Relaxed structures: BaCaZn2Ge2

One point defect at a time was put into BaCaZn2Ge2: Ca vacancy; Zn vacancy; Ca-on-Ba antisite. The perfect cell has 24 atoms. Its lattice was held, and the atoms relaxed.

A neutral Ca vacancy in BaCaZn2Ge2 (P-3m1), 24-atom cell, relaxed in r2SCAN (VASP):
{"group": "P-3m1", "cell": {"a": 8.695, "c": 8.955}, "sites": [["Ba", "1a", 0, 0, 0], ["Ba", "3e", 0, 0.5, 0], ["Ca", "3f", 0, 0.5, 0.5], ["Ge", "2d", "1/3", "2/3", 0.279], ["Ge", "6i", 0.1679, 0.3358, 0.7308], ["Zn", "2d", "1/3", "2/3", 0.7204], ["Zn", "6i", 0.1614, 0.3227, 0.2949]]}

A neutral Ca vacancy in BaCaZn2Ge2 (P-3m1), 24-atom cell, relaxed in PBEsol (GPAW):
{"group": "P-3m1", "cell": {"a": 8.664, "c": 8.725}, "sites": [["Ba", "1a", 0, 0, 0], ["Ba", "3e", 0, 0.5, 0], ["Ca", "3f", 0, 0.5, 0.5], ["Ge", "2d", "1/3", "2/3", 0.2828], ["Ge", "6i", 0.1673, 0.3346, 0.7253], ["Zn", "2d", "1/3", "2/3", 0.7139], ["Zn", "6i", 0.161, 0.322, 0.3038]]}

A neutral Zn vacancy in BaCaZn2Ge2 (P-3m1), 24-atom cell, relaxed in r2SCAN (VASP):
{"group": "P3m1", "cell": {"a": 8.695, "c": 8.955}, "sites": [["Ba", "1b", "1/3", "2/3", 0.9924], ["Ba", "3d", 0.3285, 0.1642, 0.0049], ["Ca", "1b", "1/3", "2/3", 0.5044], ["Ca", "3d", 0.3223, 0.1612, 0.4952], ["Ge", "1a", 0, 0, 0.7292], ["Ge", "1c", "2/3", "1/3", 0.2721], ["Ge", "3d", 0.1698, 0.3397, 0.2719], ["Ge", "3d", 0.5012, 0.0023, 0.7298], ["Zn", "1c", "2/3", "1/3", 0.7134], ["Zn", "3d", 0.0011, 0.5006, 0.2844], ["Zn", "3d", 0.1666, 0.3333, 0.7151]]}

A neutral Zn vacancy in BaCaZn2Ge2 (P-3m1), 24-atom cell, relaxed in PBEsol (GPAW):
{"group": "P3m1", "cell": {"a": 8.664, "c": 8.725}, "sites": [["Ba", "1b", "1/3", "2/3", 0.9947], ["Ba", "3d", 0.3301, 0.1651, 0.0047], ["Ca", "1b", "1/3", "2/3", 0.5038], ["Ca", "3d", 0.3198, 0.1599, 0.4949], ["Ge", "1a", 0, 0, 0.7326], ["Ge", "1c", "2/3", "1/3", 0.2771], ["Ge", "3d", 0.1678, 0.3356, 0.2731], ["Ge", "3d", 0.5012, 0.0024, 0.7275], ["Zn", "1c", "2/3", "1/3", 0.7045], ["Zn", "3d", 0.0019, 0.5009, 0.2877], ["Zn", "3d", 0.1666, 0.3332, 0.7131]]}

A neutral Ca-on-Ba antisite in BaCaZn2Ge2 (P-3m1), 24-atom cell, relaxed in r2SCAN (VASP):
{"group": "P-3m1", "cell": {"a": 8.695, "c": 8.955}, "sites": [["Ba", "3e", 0, 0.5, 0], ["Ca", "1a", 0, 0, 0], ["Ca", "1b", 0, 0, 0.5], ["Ca", "3f", 0, 0.5, 0.5], ["Ge", "2d", "1/3", "2/3", 0.2764], ["Ge", "6i", 0.1646, 0.3291, 0.736], ["Zn", "2d", "1/3", "2/3", 0.7253], ["Zn", "6i", 0.1655, 0.3311, 0.2761]]}

A neutral Ca-on-Ba antisite in BaCaZn2Ge2 (P-3m1), 24-atom cell, relaxed in PBEsol (GPAW):
{"group": "P-3m1", "cell": {"a": 8.664, "c": 8.725}, "sites": [["Ba", "3e", 0, 0.5, 0], ["Ca", "1a", 0, 0, 0], ["Ca", "1b", 0, 0, 0.5], ["Ca", "3f", 0, 0.5, 0.5], ["Ge", "2d", "1/3", "2/3", 0.2795], ["Ge", "6i", 0.1646, 0.3292, 0.7353], ["Zn", "2d", "1/3", "2/3", 0.7209], ["Zn", "6i", 0.1654, 0.3308, 0.277]]}
